Trigonal Ga6ScAlO12 from first principles

This crystal was built from Y3ScO6 (R-3) by replacing Y by Ga, then replacing 50% of the Sc by Al in an ordered pattern.

Method
The geometry is from r2SCAN (our DFT code, 500 eV cutoff) under symmetry constraints. Single-point runs followed with the hybrid HSE06 (our DFT code). Values from PBEsol (our DFT code) follow a separate relaxation.

Computing times, on virtual CPUs of a shared AMD EPYC server
Method | k-points | One run
r2SCAN (our DFT code) | 4×4×4 | 35 s on 1 CPU
PBEsol (our DFT code) | 4×4×4 | 18 s on 1 CPU
r2SCAN+D3(BJ)-ATM (our DFT code) | 4×4×4 | 21 s on 1 CPU
PBE0 (VASP) | 2×2×2 | not given
HSE06 (our DFT code) | 2×2×2 | 22 s on 1 CPU
HSE06+BSE (VASP) | 4×4×4 | not given
One run is the wall time to compute the 20-atom cell from scratch, at fixed geometry with those k-points, plus any analysis of its bands, orbitals and charges, which differs between methods. The time of a method with +BSE in its name includes its semilocal bands and screening, but not the run whose gap it borrows.

Properties
Property | r2SCAN | HSE06 | PBEsol
Band gap (eV) | 3.65 | 4.71 | 2.88
Formation energy (eV/atom) | −2.365 | n/a | −2.210
Volume per atom (Å³) | 10.02 | n/a | 10.07
Mean static permittivity | 20.9 | n/a | 20.6
Bulk modulus (GPa) | n/a | n/a | 203
Harmonic-mean electron mass (m_e) | 0.298 | n/a | 0.273

In r2SCAN the gap is indirect; the valence edge is mainly O p; the conduction edge is mainly Ga s and O s. The tight-binding model GFN1-xTB disagrees on the bulk modulus, giving 130 GPa. Excitons were added by the Bethe-Salpeter equation (HSE06+BSE, in VASP), on PBEsol bands moved rigidly to the gap of HSE06. The equation's k-mesh and limited bands can put its refractive index 5% off, or 10% near the absorption edge. HSE06's gap is often 1 to 3 eV too narrow in a wide-gap crystal, and about 1 eV in a thin film, which puts the excitons too low by as much, and an index up to 15% too high. In HSE06+BSE, the mean refractive index at 589 nm is 2.07.

Stability
At 0 K, r2SCAN finds no imaginary vibration at the zone centre. Its r2SCAN energy of mixing from Ga3ScO6 and Ga3AlO6 in the R-3 structure is −9 meV/atom.

Structure
{"space_group": "R-3 (No. 148, hexagonal axes)", "abc_angstrom": [8.467, 8.467, 9.686], "angles": [90, 90, 120], "sites": [["O", "18f", 0.1833, 0.1606, 0.1235], ["O", "18f", 0.013, 0.2187, 0.3949], ["Al", "3a", 0, 0, 0], ["Sc", "3b", 0, 0, 0.5], ["Ga", "18f", 0.0345, 0.2615, 0.2021]]}

Sc has 6 O at 2.07 Å; Al has 6 O at 1.89 Å; Ga has 6 O at 1.89 to 2.23 Å.